Relaxed structures: Mn2CoSi

In Mn2CoSi, a fraction x of the Mn atoms was replaced by Fe. Every composition used one cell of 16 atoms with 8 of these sites, and the atoms and the lattice relaxed.

Mn2CoSi (F-43m), spin-polarized, relaxed in LDA (GPAW):
{"group": "F-43m", "cell": {"a": 5.503}, "sites": [["Co", "4b", 0, 0, 0.5], ["Mn", "4a", 0, 0, 0], ["Mn", "4c", 0.25, 0.25, 0.25], ["Si", "4d", 0.25, 0.25, 0.75]]}

MnFeCoSi (F-43m), spin-polarized, relaxed in PBEsol (VASP):
{"group": "F-43m", "cell": {"a": 5.535}, "sites": [["Co", "4b", 0, 0, 0.5], ["Fe", "4a", 0, 0, 0], ["Mn", "4c", 0.25, 0.25, 0.25], ["Si", "4d", 0.25, 0.25, 0.75]]}

MnFe3Co2Si2 (P-4m2), spin-polarized, relaxed in PBEsol (VASP):
{"group": "P-4m2", "cell": {"a": 3.918, "c": 5.523}, "sites": [["Co", "2g", 0, 0.5, 0.7485], ["Fe", "1c", 0.5, 0.5, 0.5], ["Fe", "2g", 0, 0.5, 0.2511], ["Mn", "1a", 0, 0, 0], ["Si", "1b", 0.5, 0.5, 0], ["Si", "1d", 0, 0, 0.5]]}
